Relaxed structures: HfPd12In3

In HfPd12In3, one Pd atom in 24 (site 2 of 5) was replaced by Li, Ag or Pt. All runs used one cell of 32 atoms, in which the atoms and the lattice relaxed.

HfPd12In3 (P4/mmm), relaxed in r2SCAN:
{"group": "P4/mmm", "cell": {"a": 3.986, "c": 16.063}, "sites": [["Hf", "1a", 0, 0, 0], ["In", "1b", 0, 0, 0.5], ["In", "2g", 0, 0, 0.2516], ["Pd", "1c", 0.5, 0.5, 0], ["Pd", "1d", 0.5, 0.5, 0.5], ["Pd", "2h", 0.5, 0.5, 0.2475], ["Pd", "4i", 0, 0.5, 0.1219], ["Pd", "4i", 0, 0.5, 0.3746]]}

HfPd12In3 (P4/mmm), relaxed in PBEsol:
{"group": "P4/mmm", "cell": {"a": 3.961, "c": 15.912}, "sites": [["Hf", "1a", 0, 0, 0], ["In", "1b", 0, 0, 0.5], ["In", "2g", 0, 0, 0.2514], ["Pd", "1c", 0.5, 0.5, 0], ["Pd", "1d", 0.5, 0.5, 0.5], ["Pd", "2h", 0.5, 0.5, 0.2481], ["Pd", "4i", 0, 0.5, 0.1224], ["Pd", "4i", 0, 0.5, 0.3747]]}

Li substituting for Pd (site 2 of 5) in HfPd12In3 (P4/mmm), 1 in 24, relaxed in r2SCAN:
{"group": "I4/mmm", "cell": {"a": 5.657, "c": 31.797}, "sites": [["Hf", "4d", 0, 0.5, 0.25], ["In", "4c", 0, 0.5, 0], ["In", "8g", 0, 0.5, 0.1237], ["Li", "2b", 0, 0, 0.5], ["Pd", "2a", 0, 0, 0], ["Pd", "4e", 0, 0, 0.1258], ["Pd", "4e", 0, 0, 0.2498], ["Pd", "4e", 0, 0, 0.3753], ["Pd", "16m", 0.2486, 0.2486, 0.4388], ["Pd", "16m", 0.2494, 0.2494, 0.3114]]}

Li substituting for Pd (site 2 of 5) in HfPd12In3 (P4/mmm), 1 in 24, relaxed in PBEsol:
{"group": "I4/mmm", "cell": {"a": 5.615, "c": 31.594}, "sites": [["Hf", "4d", 0, 0.5, 0.25], ["In", "4c", 0, 0.5, 0], ["In", "8g", 0, 0.5, 0.1238], ["Li", "2b", 0, 0, 0.5], ["Pd", "2a", 0, 0, 0], ["Pd", "4e", 0, 0, 0.1257], ["Pd", "4e", 0, 0, 0.2499], ["Pd", "4e", 0, 0, 0.3753], ["Pd", "16m", 0.2488, 0.2488, 0.4386], ["Pd", "16m", 0.2496, 0.2496, 0.3115]]}

Ag substituting for Pd (site 2 of 5) in HfPd12In3 (P4/mmm), 1 in 24, relaxed in r2SCAN:
{"group": "I4/mmm", "cell": {"a": 5.671, "c": 31.861}, "sites": [["Ag", "2b", 0, 0, 0.5], ["Hf", "4d", 0, 0.5, 0.25], ["In", "4c", 0, 0.5, 0], ["In", "8g", 0, 0.5, 0.1244], ["Pd", "2a", 0, 0, 0], ["Pd", "4e", 0, 0, 0.1263], ["Pd", "4e", 0, 0, 0.2499], ["Pd", "4e", 0, 0, 0.3744], ["Pd", "16m", 0.2492, 0.2492, 0.0626], ["Pd", "16m", 0.2496, 0.2496, 0.3111]]}

Ag substituting for Pd (site 2 of 5) in HfPd12In3 (P4/mmm), 1 in 24, relaxed in PBEsol:
{"group": "I4/mmm", "cell": {"a": 5.629, "c": 31.647}, "sites": [["Ag", "2b", 0, 0, 0.5], ["Hf", "4d", 0, 0.5, 0.25], ["In", "4c", 0, 0.5, 0], ["In", "8g", 0, 0.5, 0.1245], ["Pd", "2a", 0, 0, 0], ["Pd", "4e", 0, 0, 0.1261], ["Pd", "4e", 0, 0, 0.2499], ["Pd", "4e", 0, 0, 0.3744], ["Pd", "16m", 0.2493, 0.2493, 0.0627], ["Pd", "16m", 0.2498, 0.2498, 0.3112]]}

Pt substituting for Pd (site 2 of 5) in HfPd12In3 (P4/mmm), 1 in 24, relaxed in r2SCAN:
{"group": "I4/mmm", "cell": {"a": 5.645, "c": 32.033}, "sites": [["Hf", "4d", 0, 0.5, 0.25], ["In", "4c", 0, 0.5, 0], ["In", "8g", 0, 0.5, 0.1242], ["Pd", "2a", 0, 0, 0], ["Pd", "4e", 0, 0, 0.1259], ["Pd", "4e", 0, 0, 0.25], ["Pd", "4e", 0, 0, 0.3737], ["Pd", "16m", 0.2497, 0.2497, 0.4373], ["Pd", "16m", 0.2499, 0.2499, 0.189], ["Pt", "2b", 0, 0, 0.5]]}

Pt substituting for Pd (site 2 of 5) in HfPd12In3 (P4/mmm), 1 in 24, relaxed in PBEsol:
{"group": "I4/mmm", "cell": {"a": 5.61, "c": 31.749}, "sites": [["Hf", "4d", 0, 0.5, 0.25], ["In", "4c", 0, 0.5, 0], ["In", "8g", 0, 0.5, 0.1243], ["Pd", "2a", 0, 0, 0], ["Pd", "4e", 0, 0, 0.1256], ["Pd", "4e", 0, 0, 0.25], ["Pd", "4e", 0, 0, 0.374], ["Pd", "16m", 0.2498, 0.2498, 0.4374], ["Pd", "16m", 0.25, 0.25, 0.1887], ["Pt", "2b", 0, 0, 0.5]]}
